Relaxed structures: Ba2ZrTiO6

The crystal structure of Ba2ZrTiO6 was changed from P4/mmm to P4mm or I4/m. The composition was held, and the atoms and the lattice relaxed within each structure's symmetry.

Ba2ZrTiO6 (P4mm), unstable to distortion according to a learned potential, relaxed in PBE (VASP):
{"group": "P4mm", "cell": {"a": 4.152, "c": 8.245}, "sites": [["Ba", "1b", 0.5, 0.5, 0.004], ["Ba", "1b", 0.5, 0.5, 0.4826], ["O", "1a", 0, 0, 0.0011], ["O", "1a", 0, 0, 0.4777], ["O", "2c", 0, 0.5, 0.2407], ["O", "2c", 0, 0.5, 0.7382], ["Ti", "1a", 0, 0, 0.2443], ["Zr", "1a", 0, 0, 0.7447]]}

Ba2ZrTiO6 (Fm-3m), relaxed in PBE (VASP):
{"group": "Fm-3m", "cell": {"a": 8.261}, "sites": [["Ba", "8c", 0.25, 0.25, 0.25], ["O", "24e", 0, 0, 0.243], ["Ti", "4a", 0, 0, 0], ["Zr", "4b", 0, 0, 0.5]]}
